Relaxed structures: RuSb2

One point defect at a time was put into strained RuSb2: Sb-on-Ru antisite; Ru-on-Sb antisite; N interstitial. The perfect cell has 24 atoms. Its lattice was held, and the atoms relaxed.

RuSb2 (Pnnm), under +0.8% of biaxial strain in the (001) plane, relaxed in PBE (VASP):
{"group": "Pnnm", "cell": {"a": 6.067, "b": 6.798, "c": 3.211}, "sites": [["Ru", "2a", 0, 0, 0], ["Sb", "4g", 0.1824, 0.3573, 0]]}

A neutral Sb-on-Ru antisite in RuSb2 (Pnnm), under +0.8% of biaxial strain in the (001) plane, 24-atom cell, relaxed in PBE (VASP):
{"group": "C2/m", "cell": {"a": 12.133, "b": 12.844, "c": 9.111, "beta": 131.75}, "sites": [["Ru", "2b", 0, 0.5, 0], ["Ru", "4g", 0, 0.251, 0], ["Ru", "4h", 0, 0.1479, 0.5], ["Ru", "4h", 0, 0.3797, 0.5], ["Sb", "2a", 0, 0, 0], ["Sb", "4i", 0.0905, 0.5, 0.3593], ["Sb", "4i", 0.0909, 0, 0.4005], ["Sb", "8j", 0.0895, 0.2531, 0.3542], ["Sb", "8j", 0.2299, 0.3738, 0.1466], ["Sb", "8j", 0.2465, 0.1368, 0.1494]]}

A neutral Ru-on-Sb antisite in RuSb2 (Pnnm), under +0.8% of biaxial strain in the (001) plane, 24-atom cell, spin-polarized, relaxed in PBE (VASP):
24
Lattice="6.0666 0 -6.4219 -6.0666 0 -6.4219 -6.0666 6.7976 0" pbc="T T T"
Sb -1.957 0.989 -11.215
Ru -3.003 3.425 -11.197
Sb -4.126 5.826 -11.224
Ru -0.005 0.005 -9.66
Sb -4.921 2.419 -9.611
Sb -1.059 4.354 -9.443
Sb -1.917 0.993 -8.014
Sb -4.162 5.829 -8.004
Ru -3.032 3.416 -7.921
Ru -0.012 0.017 -6.422
Sb -5.005 2.395 -6.422
Sb 1.031 2.611 -6.422
Ru -0.981 4.316 -6.422
Sb -7.19 4.369 -6.422
Ru -0.145 6.552 -6.422
Ru -3.032 3.416 -4.923
Sb -1.917 0.993 -4.83
Sb -4.162 5.829 -4.84
Sb -1.059 4.354 -3.401
Ru -0.005 0.005 -3.184
Sb -4.921 2.419 -3.233
Sb -1.957 0.989 -1.629
Ru -3.003 3.425 -1.647
Sb -4.126 5.826 -1.62

A neutral N interstitial in RuSb2 (Pnnm), under +0.8% of biaxial strain in the (001) plane, 24-atom cell, relaxed in PBE (VASP):
25
Lattice="6.0666 0 -6.4219 -6.0666 0 -6.4219 -6.0666 6.7976 0" pbc="T T T"
Sb -1.935 0.95 -11.324
Ru -2.979 3.416 -11.262
Sb -4.116 5.825 -11.301
Sb -4.898 2.435 -9.729
Sb -1.223 4.544 -9.665
Ru -6.058 6.774 -9.737
Sb -1.881 0.978 -8.077
Ru -2.99 3.409 -8.103
Sb -4.127 5.843 -8.092
Sb -4.951 2.408 -6.564
Ru 0.047 0.009 -6.454
Sb 1.147 2.433 -6.486
Sb -1.039 4.36 -6.494
Sb -7.079 4.392 -6.426
Ru -2.979 3.414 -4.973
Sb -1.87 0.942 -4.91
Sb -4.11 5.872 -4.896
Sb -5.376 2.402 -3.562
Sb -1.029 4.36 -3.258
Ru 0.051 0.019 -3.241
N -3.488 3.132 -3.193
Sb -1.886 0.944 -1.616
Sb -4.084 5.883 -1.608
Ru -2.936 3.441 -1.456
Ru -6.043 6.783 -0.093
